Relaxed structures: ZnTe

In ZnTe, one Zn atom in 16 was replaced by Na, Rh or Re. All runs used one cell of 32 atoms, in which the atoms and the lattice relaxed.

Na substituting for Zn in ZnTe (F-43m), 1 in 16, relaxed in PBEsol:
{"group": "I-43m", "cell": {"a": 12.202}, "sites": [["Na", "2a", 0, 0, 0], ["Te", "8c", 0.1359, 0.1359, 0.8641], ["Te", "24g", 0.1229, 0.1229, 0.3738], ["Zn", "6b", 0, 0, 0.5], ["Zn", "24g", 0.002, 0.2527, 0.7473]]}

Rh substituting for Zn in ZnTe (F-43m), 1 in 16, spin-polarized, relaxed in PBEsol:
{"group": "R3m", "cell": {"a": 17.135, "c": 10.494}, "sites": [["Rh", "3a", 0, 0, 0.75], ["Te", "3a", 0, 0, 0.9965], ["Te", "9b", 0.0821, 0.1643, 0.6676], ["Te", "9b", 0.1664, 0.0832, 0.3335], ["Te", "9b", 0.1668, 0.3336, 0.3334], ["Te", "18c", 0.0836, 0.4168, 0.6662], ["Zn", "9b", 0, 0.5, 0.7498], ["Zn", "9b", 0.0834, 0.1668, 0.4174], ["Zn", "9b", 0.166, 0.083, 0.0831], ["Zn", "18c", 0.0004, 0.2498, 0.7494]]}

Re substituting for Zn in ZnTe (F-43m), 1 in 16, spin-polarized, relaxed in PBEsol:
{"group": "R3m", "cell": {"a": 17.153, "c": 10.5}, "sites": [["Re", "3a", 0, 0, 0.5827], ["Te", "3a", 0, 0, 0.8272], ["Te", "9b", 0, 0.5, 0.8334], ["Te", "9b", 0.0816, 0.1632, 0.5018], ["Te", "9b", 0.1665, 0.0833, 0.1664], ["Te", "18c", 0.0834, 0.4166, 0.4999], ["Zn", "9b", 0.0833, 0.1665, 0.2497], ["Zn", "9b", 0.1667, 0.3334, 0.9165], ["Zn", "9b", 0.1667, 0.0834, 0.9163], ["Zn", "18c", 0.0833, 0.4165, 0.2501]]}
